Relaxed structures: SnSi4C5

In SnSi4C5, every Sn atom was replaced by Ge or Hf. Each began in the structure of SnSi4C5, and the atoms and the lattice relaxed within its symmetry.

GeSi4C5 (I-4), relaxed in PBEsol:
{"group": "I-4", "cell": {"a": 6.952, "c": 4.399}, "sites": [["C", "2d", 0, 0.5, 0.75], ["C", "8g", 0.104, 0.2062, 0.2398], ["Ge", "2b", 0, 0, 0.5], ["Si", "8g", 0.0994, 0.6982, 0.0007]]}
